Relaxed structures: Ti4C3N

Films of Ti4C3N with (11-20) faces were cut to different thicknesses. Each has the bulk's composition, and bare surfaces. Indices refer to the conventional cell of the ordered crystal (R-3m). On the cubic axes of the simpler crystal in which C and N aren't told apart, (11-20) is of the type {110}. The in-plane lattice was held at the bulk's, and all atoms relaxed.

The (11-20) surface of Ti4C3N (R-3m), 4.6 Å film, relaxed in PBE (Quantum ESPRESSO):
24
Lattice="10.1048 -0.0001 0 -0.9205 5.2018 0 0 0 16.0499" pbc="T T F"
C 5.052 0 6.47
C 2.265 1.228 6.468
C 6.92 3.973 6.468
Ti 8.766 0.711 6.64
Ti 5.969 1.97 6.606
N -0.46 2.601 6.577
Ti 3.215 3.231 6.606
Ti 0.418 4.491 6.64
N 0 0 8.025
Ti 3.667 0.623 8.025
C 7.357 1.334 8.025
Ti 0.935 1.922 8.025
C 4.592 2.601 8.025
Ti 8.249 3.28 8.025
C 1.827 3.868 8.025
Ti 5.517 4.579 8.025
Ti 8.766 0.711 9.41
Ti 5.969 1.97 9.444
Ti 3.215 3.231 9.444
Ti 0.418 4.491 9.41
N -0.46 2.601 9.472
C 5.052 0 9.579
C 2.265 1.228 9.582
C 6.92 3.973 9.582

The (11-20) surface of Ti4C3N (R-3m), 6.1 Å film, relaxed in PBE (Quantum ESPRESSO):
32
Lattice="10.1048 -0.0001 0 -0.9205 5.2018 0 0 0 17.5748" pbc="T T F"
C 5.052 0 6.543
C 2.227 1.256 6.519
C 6.957 3.946 6.519
Ti 5.958 1.943 6.645
N -0.46 2.601 6.628
Ti 3.226 3.258 6.645
Ti 8.746 0.666 6.689
Ti 0.438 4.536 6.689
Ti 3.674 0.639 7.924
Ti 0.936 1.937 7.891
Ti 8.248 3.265 7.891
Ti 5.51 4.563 7.924
N 0 0 7.963
C 7.359 1.31 7.959
C 4.592 2.601 7.957
C 1.825 3.892 7.959
C 5.052 0 9.618
C 2.285 1.291 9.616
N -0.46 2.601 9.612
C 6.899 3.91 9.616
Ti 8.708 0.664 9.684
Ti 5.971 1.962 9.65
Ti 3.214 3.24 9.65
Ti 0.476 4.538 9.684
N 0 0 10.947
Ti 3.686 0.657 10.93
Ti 0.898 1.935 10.886
Ti 8.286 3.267 10.886
Ti 5.498 4.544 10.93
C 4.592 2.601 11.032
C 7.417 1.345 11.056
C 1.767 3.857 11.056

The (11-20) surface of Ti4C3N (R-3m), 7.6 Å film, relaxed in PBE (Quantum ESPRESSO):
40
Lattice="10.1048 -0.0001 0 -0.9205 5.2018 0 0 0 19.0998" pbc="T T F"
C 5.052 0 6.479
C 2.218 1.246 6.481
C 6.966 3.956 6.481
Ti 5.969 1.947 6.618
N -0.46 2.601 6.62
Ti 3.216 3.255 6.618
Ti 8.765 0.691 6.679
Ti 0.419 4.511 6.679
N 0 0 8.011
Ti 3.677 0.637 7.989
C 7.36 1.317 7.983
Ti 0.948 1.931 7.977
C 4.592 2.601 7.957
Ti 8.236 3.271 7.977
C 1.824 3.884 7.983
Ti 5.507 4.565 7.989
C 5.052 0 9.55
Ti 8.722 0.669 9.55
C 2.293 1.278 9.55
Ti 5.97 1.964 9.55
N -0.46 2.601 9.55
Ti 3.214 3.238 9.55
C 6.891 3.924 9.55
Ti 0.462 4.532 9.55
N 0 0 11.089
Ti 3.677 0.637 11.111
C 7.36 1.317 11.117
Ti 0.948 1.931 11.123
C 4.592 2.601 11.143
Ti 8.236 3.271 11.123
C 1.824 3.884 11.117
Ti 5.507 4.565 11.111
Ti 8.765 0.691 12.421
Ti 0.419 4.511 12.421
Ti 5.969 1.947 12.482
N -0.46 2.601 12.48
Ti 3.216 3.255 12.482
C 5.052 0 12.62
C 2.218 1.246 12.618
C 6.966 3.956 12.618
